Relaxed structures: Pb2Bi2Te5

The amount of Ga in Pb2Bi2Te5 was varied, by putting it in place of one Pb atom in cells of 36 and 18 atoms. In each cell the atoms and the lattice relaxed.

Ga substituting for Pb in Pb2Bi2Te5 (P-3m1), 12.5% Ga, relaxed in r2SCAN+rVV10 (our DFT code):
{"group": "P3m1", "cell": {"a": 8.922, "c": 18.263}, "sites": [["Bi", "1b", "1/3", "2/3", 0.893], ["Bi", "1c", "2/3", "1/3", 0.112], ["Bi", "3d", 0.1669, 0.3338, 0.1069], ["Bi", "3d", 0.3341, 0.167, 0.8909], ["Ga", "1a", 0, 0, 0.3794], ["Pb", "1a", 0, 0, 0.6646], ["Pb", "3d", 0.0046, 0.5023, 0.6626], ["Pb", "3d", 0.5051, 0.0103, 0.3296], ["Te", "1a", 0, 0, 0.9997], ["Te", "1b", "1/3", "2/3", 0.1993], ["Te", "1b", "1/3", "2/3", 0.5708], ["Te", "1c", "2/3", "1/3", 0.4216], ["Te", "1c", "2/3", "1/3", 0.7983], ["Te", "3d", 0.1629, 0.3258, 0.417], ["Te", "3d", 0.1671, 0.3341, 0.7998], ["Te", "3d", 0.328, 0.164, 0.2015], ["Te", "3d", 0.3343, 0.1671, 0.578], ["Te", "3d", 0.5009, 0.0019, 0.0007]]}

Ga substituting for Pb in Pb2Bi2Te5 (P-3m1), 12.5% Ga, relaxed in rVV10 (our DFT code):
{"group": "P3m1", "cell": {"a": 9.085, "c": 18.264}, "sites": [["Bi", "1b", "1/3", "2/3", 0.8937], ["Bi", "1c", "2/3", "1/3", 0.1172], ["Bi", "3d", 0.1664, 0.3327, 0.1098], ["Bi", "3d", 0.3345, 0.1672, 0.8883], ["Ga", "1a", 0, 0, 0.3635], ["Pb", "1a", 0, 0, 0.6618], ["Pb", "3d", 0.0051, 0.5026, 0.6592], ["Pb", "3d", 0.5026, 0.0051, 0.3356], ["Te", "1a", 0, 0, 0.9994], ["Te", "1b", "1/3", "2/3", 0.203], ["Te", "1b", "1/3", "2/3", 0.5645], ["Te", "1c", "2/3", "1/3", 0.427], ["Te", "1c", "2/3", "1/3", 0.7938], ["Te", "3d", 0.1615, 0.323, 0.4219], ["Te", "3d", 0.1676, 0.3353, 0.7968], ["Te", "3d", 0.3262, 0.1631, 0.206], ["Te", "3d", 0.3341, 0.167, 0.5734], ["Te", "3d", 0.5014, 0.0027, 0.001]]}

Ga substituting for Pb in Pb2Bi2Te5 (P-3m1), 12.5% Ga, relaxed in LDA (VASP):
{"group": "P3m1", "cell": {"a": 8.773, "c": 17.578}, "sites": [["Bi", "1b", "1/3", "2/3", 0.8941], ["Bi", "1c", "2/3", "1/3", 0.1228], ["Bi", "3d", 0.166, 0.3319, 0.1128], ["Bi", "3d", 0.3351, 0.1675, 0.8875], ["Ga", "1a", 0, 0, 0.3424], ["Pb", "1a", 0, 0, 0.6617], ["Pb", "3d", 0.0052, 0.5026, 0.6582], ["Pb", "3d", 0.5005, 0.0009, 0.3383], ["Te", "1a", 0, 0, 0.9996], ["Te", "1b", "1/3", "2/3", 0.2091], ["Te", "1b", "1/3", "2/3", 0.5621], ["Te", "1c", "2/3", "1/3", 0.4303], ["Te", "1c", "2/3", "1/3", 0.7889], ["Te", "3d", 0.1564, 0.3128, 0.423], ["Te", "3d", 0.1682, 0.3365, 0.792], ["Te", "3d", 0.322, 0.161, 0.214], ["Te", "3d", 0.3321, 0.1661, 0.5687], ["Te", "3d", 0.5021, 0.0042, 0.0018]]}

Ga substituting for Pb in Pb2Bi2Te5 (P-3m1), 25% Ga, relaxed in r2SCAN+rVV10 (our DFT code):
18
Lattice="4.3836 0 0 -2.1918 3.7963 0 0 0 36.8622" pbc="T T T"
Te 0 0 0.226
Bi 0 2.531 2.331
Te 2.192 1.265 4.07
Ga 0 0 6.275
Te 0 2.531 7.444
Te 2.192 1.265 10.33
Pb 0 0 11.957
Te 0 2.531 14.541
Bi 2.192 1.265 16.266
Te 0 0 18.296
Bi 0 2.531 20.34
Te 2.192 1.265 22.06
Pb 0 0 24.632
Te 0 2.531 26.249
Te 2.192 1.265 29.129
Pb 0 0 30.758
Te 0 2.531 33.335
Bi 2.192 1.265 35.092

Ga substituting for Pb in Pb2Bi2Te5 (P-3m1), 25% Ga, relaxed in rVV10 (our DFT code):
18
Lattice="4.4959 0 0 -2.248 3.8936 0 0 0 36.6571" pbc="T T T"
Te 0 0 0.178
Bi 0 2.596 2.297
Te 2.248 1.298 4.032
Ga 0 0 6.342
Te 0 2.596 7.538
Te 2.248 1.298 10.247
Pb 0 0 11.893
Te 0 2.596 14.422
Bi 2.248 1.298 16.161
Te 0 0 18.209
Bi 0 2.596 20.267
Te 2.248 1.298 22.003
Pb 0 0 24.532
Te 0 2.596 26.166
Te 2.248 1.298 28.883
Pb 0 0 30.529
Te 0 2.596 33.058
Bi 2.248 1.298 34.827

Ga substituting for Pb in Pb2Bi2Te5 (P-3m1), 25% Ga, relaxed in LDA (VASP):
18
Lattice="4.3494 0 0 -2.1747 3.7667 0 0 0 35.239" pbc="T T T"
Te 0 0 0.201
Bi 0 2.511 2.276
Te 2.175 1.256 4.024
Ga 0 0 6.062
Te 0 2.511 7.245
Te 2.175 1.256 9.762
Pb 0 0 11.409
Te 0 2.511 13.758
Bi 2.175 1.256 15.493
Te 0 0 17.496
Bi 0 2.511 19.499
Te 2.175 1.256 21.235
Pb 0 0 23.581
Te 0 2.511 25.215
Te 2.175 1.256 27.718
Pb 0 0 29.367
Te 0 2.511 31.708
Bi 2.175 1.256 33.482
